Crystal record: Na2ScMnSe4 (P2/m)

Na2ScMnSe4 was built from Li2ScMnSe4 (P2/m) by replacing Li by Na.

How was it computed?
Our DFT code relaxed the cell in r2SCAN, with our DFT code's soft PAW datasets, plane waves to 500 eV, Gaussian smearing of 0.1 eV. A copy was also relaxed with the hybrid HSE06 (our DFT code) and PBEsol (our DFT code).

Computing times, on virtual CPUs of a shared AMD EPYC server
Method | k-points | One run
r2SCAN (our DFT code) | 6×10×6 | 1.8 min on 2 CPUs
PBEsol (our DFT code) | 6×10×6 | 60 s on 2 CPUs
r2SCAN+rVV10 (VASP) | 6×10×6 | not given
M06-SX (VASP) | 3×5×3 | not given
HSE06 (our DFT code) | 5×8×5 | 66 s on 12 CPUs
PBEsol+DMFT (w2dynamics) | 10×6×6 | not given
One run is the wall time to compute the 8-atom cell from scratch, at fixed geometry with those k-points, plus any analysis of its bands, orbitals and charges, which differs between methods. DMFT's k-points and times are for primitive cells, which can have fewer atoms, and one run covers its bands and all the iterations of its loop.

The formation energy's elemental references include antiferromagnetic fcc Mn. HSE06 tends to make a metal's bands too wide and its moments too large, so a GGA is often nearer to measurement. Bulk Na2ScMnSe4 was computed with parallel spins. At its relaxed geometry under PBEsol, the lower of two antiparallel starts ends within 15 meV per magnetic atom, so the true order is left open.

What does the calculation predict?
Formation energy (eV/atom): r2SCAN gives −1.416, HSE06 gives −1.352, PBEsol gives −1.112
Spin moment per atom (μB): r2SCAN gives 0.50, HSE06 gives 0.50, PBEsol gives 0.50
Volume per atom (Å³): r2SCAN gives 22.23, HSE06 gives 22.48, PBEsol gives 21.54
Bulk modulus (GPa): PBEsol gives 47

It has no band gap in r2SCAN, and the states at the Fermi level are mainly Se p and Mn d. It has none in HSE06 either. r2SCAN-L in the program VASP has no result, as it failed a test of convergence. Dynamical mean-field theory (PBEsol+DMFT in w2dynamics; U = 6 eV and J = 0.76 eV on Mn d; a static U of 3 eV on Se p) describes the paramagnet at 600 K. Such results depend on U and J, and some true Mott insulators stay metals. The paramagnet is a bad metal with frozen moments, and no quasiparticles at the Fermi level. It has unscreened d moments of up to 4.0 μB.

What is known of its stability?
At 0 K, r2SCAN finds no imaginary vibration at the zone centre, though the machine-learned potential PET-OMat-S finds it unstable against strain.

Where are the atoms?
The crystal is monoclinic (P2/m). Its primitive cell in extended XYZ format, in Å:
8
Lattice="6.6468 0 -0.0002 0 3.8842 0 -2.1978 0 6.8893" pbc="T T T"
Na 0 0 0
Na 3.323 1.942 0
Sc 2.224 0 3.445
Mn -1.099 1.942 3.445
Se -0.023 0 4.915
Se 4.472 0 1.975
Se 1.049 1.942 1.964
Se 3.4 1.942 4.925